Relaxed structures: MgTi5

Films of MgTi5 with (11-20) faces were cut to different thicknesses. Each has the bulk's composition, and bare surfaces. The in-plane lattice was held at the bulk's, and all atoms relaxed.

The (11-20) surface of MgTi5 (P-6m2), 4.4 Å film, relaxed in r2SCAN:
18
Lattice="14.293 0 0 0 5.1178 0 0 0 15.9216" pbc="T T F"
Mg 0 3.035 6.26
Ti 7.147 0.517 6.594
Ti 2.693 0.703 6.632
Ti 11.6 0.703 6.632
Ti 4.842 2.685 6.585
Ti 9.451 2.685 6.585
Mg 0 0.47 7.961
Ti 2.6 3.31 7.961
Ti 7.147 3.253 7.961
Ti 11.693 3.31 7.961
Ti 4.888 4.972 7.961
Ti 9.405 4.972 7.961
Ti 7.147 0.517 9.328
Ti 2.693 0.703 9.289
Ti 11.6 0.703 9.289
Ti 4.842 2.685 9.337
Ti 9.451 2.685 9.337
Mg 0 3.035 9.662

The (11-20) surface of MgTi5 (P-6m2), 4.4 Å film, relaxed in PBEsol:
18
Lattice="14.1708 0 0 0 5.0605 0 0 0 15.9216" pbc="T T F"
Mg 0 3.049 6.248
Ti 7.085 0.442 6.611
Ti 4.782 2.66 6.599
Ti 9.389 2.66 6.599
Ti 2.676 0.7 6.653
Ti 11.495 0.7 6.653
Mg 0 0.519 7.961
Ti 7.085 3.075 7.961
Ti 2.565 3.296 7.961
Ti 11.606 3.296 7.961
Ti 4.864 4.936 7.961
Ti 9.307 4.936 7.961
Ti 7.085 0.442 9.31
Ti 2.676 0.7 9.269
Ti 11.495 0.7 9.269
Ti 4.782 2.66 9.323
Ti 9.389 2.66 9.323
Mg 0 3.049 9.674

The (11-20) surface of MgTi5 (P-6m2), 5.8 Å film, relaxed in r2SCAN:
24
Lattice="14.293 0 0 0 5.1178 0 0 0 17.3825" pbc="T T F"
Mg 0 2.811 6.209
Ti 4.804 2.735 6.587
Ti 9.489 2.735 6.587
Ti 7.147 0.628 6.687
Ti 2.755 0.766 6.668
Ti 11.538 0.766 6.668
Mg 0 0.302 7.802
Ti 7.147 3.319 7.961
Ti 2.5 3.394 8.006
Ti 11.793 3.394 8.006
Ti 4.835 4.929 8.118
Ti 9.458 4.929 8.118
Ti 4.835 2.37 9.265
Ti 9.458 2.37 9.265
Ti 2.5 0.835 9.377
Ti 7.147 0.76 9.422
Ti 11.793 0.835 9.377
Mg 0 2.861 9.581
Ti 7.147 3.187 10.695
Ti 2.755 3.325 10.714
Ti 11.538 3.325 10.714
Ti 4.804 0.176 10.795
Ti 9.489 0.176 10.795
Mg 0 0.252 11.173

The (11-20) surface of MgTi5 (P-6m2), 5.8 Å film, relaxed in PBEsol:
24
Lattice="14.1708 0 0 0 5.0605 0 0 0 17.3825" pbc="T T F"
Mg 0 2.8 6.195
Ti 4.756 2.715 6.575
Ti 9.415 2.715 6.575
Ti 2.781 0.793 6.734
Ti 11.39 0.793 6.734
Ti 7.085 0.632 6.75
Mg 0 0.317 7.803
Ti 7.085 3.212 7.928
Ti 2.469 3.348 7.984
Ti 11.702 3.348 7.984
Ti 4.804 4.844 8.163
Ti 9.367 4.844 8.163
Ti 4.804 2.314 9.219
Ti 9.367 2.314 9.219
Ti 2.469 0.818 9.399
Ti 11.702 0.818 9.399
Ti 7.085 0.682 9.454
Mg 0 2.847 9.579
Ti 7.085 3.163 10.632
Ti 2.781 3.324 10.649
Ti 11.39 3.324 10.649
Ti 4.756 0.185 10.807
Ti 9.415 0.185 10.807
Mg 0 0.27 11.187

The (11-20) surface of MgTi5 (P-6m2), 7.3 Å film, relaxed in r2SCAN:
30
Lattice="14.293 0 0 0 5.1178 0 0 0 18.8433" pbc="T T F"
Mg 0 2.754 6.2
Ti 7.147 0.608 6.63
Ti 4.87 2.715 6.639
Ti 9.423 2.715 6.639
Ti 2.759 0.805 6.654
Ti 11.534 0.805 6.654
Mg 0 0.223 7.767
Ti 2.568 3.389 7.971
Ti 7.147 3.408 8.039
Ti 11.725 3.389 7.971
Ti 4.852 4.992 8.06
Ti 9.441 4.992 8.06
Ti 2.494 0.795 9.422
Ti 7.147 0.835 9.422
Ti 11.799 0.795 9.422
Ti 4.759 2.438 9.422
Ti 9.534 2.438 9.422
Mg 0 2.759 9.422
Ti 7.147 3.408 10.804
Ti 4.852 4.992 10.784
Ti 9.441 4.992 10.784
Ti 2.568 3.389 10.872
Ti 11.725 3.389 10.872
Mg 0 0.223 11.076
Ti 7.147 0.608 12.213
Ti 2.759 0.805 12.189
Ti 11.534 0.805 12.189
Ti 4.87 2.715 12.204
Ti 9.423 2.715 12.204
Mg 0 2.754 12.643

The (11-20) surface of MgTi5 (P-6m2), 7.3 Å film, relaxed in PBEsol:
30
Lattice="14.1708 0 0 0 5.0605 0 0 0 18.8433" pbc="T T F"
Mg 0 2.724 6.216
Ti 7.085 0.606 6.672
Ti 4.837 2.671 6.675
Ti 9.334 2.671 6.675
Ti 2.755 0.841 6.753
Ti 11.416 0.841 6.753
Mg 0 0.212 7.778
Ti 2.548 3.362 8.001
Ti 11.622 3.362 8.001
Ti 7.085 3.351 8.063
Ti 4.824 4.911 8.089
Ti 9.347 4.911 8.089
Ti 2.444 0.817 9.422
Ti 7.085 0.811 9.422
Ti 11.727 0.817 9.422
Ti 4.719 2.377 9.422
Ti 9.452 2.377 9.422
Mg 0 2.719 9.422
Ti 2.548 3.362 10.842
Ti 7.085 3.351 10.78
Ti 11.622 3.362 10.842
Ti 4.824 4.911 10.754
Ti 9.347 4.911 10.754
Mg 0 0.212 11.066
Ti 2.755 0.841 12.09
Ti 11.416 0.841 12.09
Ti 7.085 0.606 12.171
Ti 4.837 2.671 12.168
Ti 9.334 2.671 12.168
Mg 0 2.724 12.627

The (11-20) surface of MgTi5 (P-6m2), 8.8 Å film, relaxed in r2SCAN:
36
Lattice="14.293 0 0 0 5.1178 0 0 0 20.3041" pbc="T T F"
Mg 0 2.721 6.143
Ti 7.147 0.642 6.647
Ti 2.766 0.819 6.631
Ti 11.527 0.819 6.631
Ti 4.864 2.747 6.61
Ti 9.429 2.747 6.61
Mg 0 0.192 7.726
Ti 2.55 3.407 7.919
Ti 11.743 3.407 7.919
Ti 7.147 3.395 8.006
Ti 4.85 5.015 8.061
Ti 9.443 5.015 8.061
Ti 2.557 0.773 9.412
Ti 11.736 0.773 9.412
Ti 4.771 2.497 9.368
Ti 9.522 2.497 9.368
Mg 0 2.681 9.363
Ti 7.147 0.795 9.45
Mg 0 0.122 10.941
Ti 2.557 3.332 10.892
Ti 11.736 3.332 10.892
Ti 7.147 3.353 10.854
Ti 4.771 5.056 10.936
Ti 9.522 5.056 10.936
Ti 4.85 2.456 12.243
Ti 9.443 2.456 12.243
Ti 7.147 0.837 12.299
Ti 2.55 0.848 12.385
Ti 11.743 0.848 12.385
Mg 0 2.751 12.579
Ti 4.864 0.188 13.695
Ti 9.429 0.188 13.695
Ti 7.147 3.201 13.657
Ti 2.766 3.378 13.673
Ti 11.527 3.378 13.673
Mg 0 0.162 14.161

The (11-20) surface of MgTi5 (P-6m2), 8.8 Å film, relaxed in PBEsol:
36
Lattice="14.1708 0 0 0 5.0605 0 0 0 20.3041" pbc="T T F"
Mg 0 2.691 6.154
Ti 4.825 2.733 6.633
Ti 9.346 2.733 6.633
Ti 7.085 0.663 6.71
Ti 2.77 0.834 6.708
Ti 11.401 0.834 6.708
Mg 0 0.184 7.739
Ti 2.53 3.367 7.947
Ti 11.641 3.367 7.947
Ti 7.085 3.336 8.018
Ti 4.816 4.956 8.108
Ti 9.355 4.956 8.108
Ti 2.527 0.765 9.437
Ti 11.644 0.765 9.437
Ti 4.737 2.453 9.359
Ti 9.434 2.453 9.359
Mg 0 2.641 9.362
Ti 7.085 0.753 9.481
Ti 7.085 3.283 10.823
Mg 0 0.111 10.942
Ti 2.527 3.295 10.867
Ti 11.644 3.295 10.867
Ti 4.737 4.984 10.945
Ti 9.434 4.984 10.945
Ti 4.816 2.426 12.196
Ti 9.355 2.426 12.196
Ti 7.085 0.806 12.286
Ti 2.53 0.837 12.357
Ti 11.641 0.837 12.357
Mg 0 2.714 12.565
Ti 7.085 3.193 13.594
Ti 2.77 3.364 13.596
Ti 11.401 3.364 13.596
Ti 4.825 0.202 13.671
Ti 9.346 0.202 13.671
Mg 0 0.161 14.151
